Relaxed structures: FePd

In FePd, every Pd atom was replaced by Mn, Co, Ni or Pt. Each began in the structure of FePd, and the atoms and the lattice relaxed within its symmetry.

FePd (Pm-3m), spin-polarized, not the ground state, unstable to distortion according to a learned potential, relaxed in r2SCAN (VASP):
{"group": "Pm-3m", "cell": {"a": 3.04}, "sites": [["Fe", "1a", 0, 0, 0], ["Pd", "1b", 0.5, 0.5, 0.5]]}

FePd (Pm-3m), spin-polarized, not the ground state, unstable to distortion according to a learned potential, relaxed in rev-vdW-DF2 (VASP):
{"group": "Pm-3m", "cell": {"a": 3.022}, "sites": [["Fe", "1a", 0, 0, 0], ["Pd", "1b", 0.5, 0.5, 0.5]]}

FeMn (Pm-3m), spin-polarized, relaxed in rev-vdW-DF2 (VASP):
{"group": "Pm-3m", "cell": {"a": 2.787}, "sites": [["Fe", "1a", 0, 0, 0], ["Mn", "1b", 0.5, 0.5, 0.5]]}

FeNi (Pm-3m), spin-polarized, unstable to distortion according to a learned potential, relaxed in rev-vdW-DF2 (VASP):
{"group": "Pm-3m", "cell": {"a": 2.825}, "sites": [["Fe", "1a", 0, 0, 0], ["Ni", "1b", 0.5, 0.5, 0.5]]}

FePt (Pm-3m), spin-polarized, not the ground state, unstable to distortion according to a learned potential, relaxed in rev-vdW-DF2 (VASP):
{"group": "Pm-3m", "cell": {"a": 3.035}, "sites": [["Fe", "1a", 0, 0, 0], ["Pt", "1b", 0.5, 0.5, 0.5]]}

FeCo (Pm-3m), held on the lattice of FePd, spin-polarized, relaxed in r2SCAN (VASP):
{"group": "Pm-3m", "cell": {"a": 3.039}, "sites": [["Co", "1b", 0.5, 0.5, 0.5], ["Fe", "1a", 0, 0, 0]]}

FeCo (Pm-3m), held on the lattice of FePd, spin-polarized, relaxed in rev-vdW-DF2 (VASP):
{"group": "Pm-3m", "cell": {"a": 3.022}, "sites": [["Co", "1b", 0.5, 0.5, 0.5], ["Fe", "1a", 0, 0, 0]]}
